Relaxed structures: Bi2Se

A uniaxial stress strained Bi2Se along [001]. Positive strain is tensile. The atoms and the rest of the lattice relaxed, so that the only stress is the imposed one.

Bi2Se (I41/amd), +0.5% uniaxial strain along [001], relaxed in PBEsol (VASP):
{"group": "I4_1/amd", "origin": 2, "cell": {"a": 8.157, "c": 5.65}, "sites": [["Bi", "8c", 0, 0, 0], ["Se", "4b", 0, 0.25, 0.375]]}

Bi2Se (I41/amd), +1% uniaxial strain along [001], relaxed in PBEsol (VASP):
{"group": "I4_1/amd", "origin": 2, "cell": {"a": 8.141, "c": 5.678}, "sites": [["Bi", "8c", 0, 0, 0], ["Se", "4b", 0, 0.25, 0.375]]}

Bi2Se (I41/amd), +1.5% uniaxial strain along [001], relaxed in PBEsol (VASP):
{"group": "I4_1/amd", "origin": 2, "cell": {"a": 8.125, "c": 5.706}, "sites": [["Bi", "8c", 0, 0, 0], ["Se", "4b", 0, 0.25, 0.375]]}

Bi2Se (I41/amd), +1.5% uniaxial strain along [001], other dimensions held, relaxed in PBEsol (VASP):
{"group": "I4_1/amd", "origin": 2, "cell": {"a": 8.173, "c": 5.706}, "sites": [["Bi", "8c", 0, 0, 0], ["Se", "4b", 0, 0.25, 0.375]]}
